Relaxed structures: RuB2

In RuB2, every Ru atom was replaced by Os or Ir. Each began in the structure of RuB2, and the atoms and the lattice relaxed within its symmetry.

RuB2 (P63/mmc), relaxed in LDA (VASP):
{"group": "P6_3/mmc", "cell": {"a": 2.881, "c": 7.204}, "sites": [["B", "4f", "1/3", "2/3", 0.5528], ["Ru", "2c", "1/3", "2/3", 0.25]]}

RuB2 (P63/mmc), relaxed in r2SCAN+SOC (our DFT code):
{"group": "P6_3/mmc", "cell": {"a": 2.911, "c": 7.247}, "sites": [["B", "4f", "1/3", "2/3", 0.5527], ["Ru", "2c", "1/3", "2/3", 0.25]]}

RuB2 (P63/mmc), relaxed in mBEEF (VASP):
{"group": "P6_3/mmc", "cell": {"a": 2.892, "c": 7.23}, "sites": [["B", "4f", "1/3", "2/3", 0.551], ["Ru", "2c", "1/3", "2/3", 0.25]]}

OsB2 (P63/mmc), relaxed in r2SCAN (our DFT code):
{"group": "P6_3/mmc", "cell": {"a": 2.93, "c": 7.292}, "sites": [["B", "4f", "1/3", "2/3", 0.5531], ["Os", "2c", "1/3", "2/3", 0.25]]}

OsB2 (P63/mmc), relaxed in LDA (VASP):
{"group": "P6_3/mmc", "cell": {"a": 2.909, "c": 7.283}, "sites": [["B", "4f", "1/3", "2/3", 0.5524], ["Os", "2c", "1/3", "2/3", 0.25]]}

OsB2 (P63/mmc), relaxed in r2SCAN+SOC (our DFT code):
{"group": "P6_3/mmc", "cell": {"a": 2.932, "c": 7.285}, "sites": [["B", "4f", "1/3", "2/3", 0.5532], ["Os", "2c", "1/3", "2/3", 0.25]]}

OsB2 (P63/mmc), relaxed in mBEEF (VASP):
{"group": "P6_3/mmc", "cell": {"a": 2.899, "c": 7.286}, "sites": [["B", "4f", "1/3", "2/3", 0.5506], ["Os", "2c", "1/3", "2/3", 0.25]]}

IrB2 (P63/mmc), relaxed in r2SCAN (our DFT code):
{"group": "P6_3/mmc", "cell": {"a": 3.061, "c": 7.022}, "sites": [["B", "4f", "1/3", "2/3", 0.5595], ["Ir", "2c", "1/3", "2/3", 0.25]]}

IrB2 (P63/mmc), relaxed in PBEsol (our DFT code):
{"group": "P6_3/mmc", "cell": {"a": 3.046, "c": 7.012}, "sites": [["B", "4f", "1/3", "2/3", 0.5596], ["Ir", "2c", "1/3", "2/3", 0.25]]}

IrB2 (P63/mmc), relaxed in LDA (VASP):
{"group": "P6_3/mmc", "cell": {"a": 3.04, "c": 6.993}, "sites": [["B", "4f", "1/3", "2/3", 0.5596], ["Ir", "2c", "1/3", "2/3", 0.25]]}

IrB2 (P63/mmc), relaxed in r2SCAN+SOC (our DFT code):
{"group": "P6_3/mmc", "cell": {"a": 3.061, "c": 7.02}, "sites": [["B", "4f", "1/3", "2/3", 0.5593], ["Ir", "2c", "1/3", "2/3", 0.25]]}
